WNi2 (I4/mmm)

WNi2 was modelled from TaNi2 (I4/mmm) by replacing Ta by W.

Structure relaxed by PBE in the program VASP. Also run on that structure: rSCAN (VASP). Relaxed separately: the machine-learned potential PET-OMat-S.

Computing times, on virtual CPUs of a shared server
Method | k-points | One run
PBE (VASP) | 12×12×12 | 71 s on 1 CPU
rSCAN (VASP) | 12×12×12 | 2.6 min on 2 CPUs
PET-OMat-S | n/a | under 1 s on 1 CPU
One run is the wall time to compute the 3-atom cell from scratch, at fixed geometry with those k-points, plus any analysis of its bands, orbitals and charges, which differs between methods.

A machine-learned potential finds that this structure, once disturbed, distorts and gains at least 45 meV per atom. The density of states is a broadened average over interpolated bands, and can be 20% or more from the value at the Fermi level itself. The properties listed below are for a state with no moment on Ni. The Fermi velocity is from interpolated bands, which at times puts it 10 to 20% too low.

data_WNi2
_symmetry_space_group_name_H-M 'I4/mmm'
_symmetry_Int_Tables_number 139
_cell_length_a 3.096
_cell_length_b 3.096
_cell_length_c 7.838
_cell_angle_alpha 90
_cell_angle_beta 90
_cell_angle_gamma 90
loop_
_atom_site_label
_atom_site_fract_x
_atom_site_fract_y
_atom_site_fract_z
Ni1 0 0 0.3283
W1 0 0 0

At 0 K, PBE finds it unstable against strain, though PBE in the program GPAW finds no imaginary vibration at the zone centre.

Property | PBE | PET-OMat-S | rSCAN
Formation energy (eV/atom) | −0.019 | −0.018 | n/a
Volume per atom (Å³) | 12.52 | 12.49 | n/a
Density of states at E_F (states/eV per atom) | 0.65 | n/a | 0.59
Highest phonon at Γ (cm⁻¹) | 251 | 261 | n/a
Mean Fermi velocity (10⁵ m/s) | 1.7 | n/a | 1.8

It has no band gap in PBE, and the states at the Fermi level are mainly Ni d and W d. The force field EAM has no result, as it relaxes the crystal to another structure.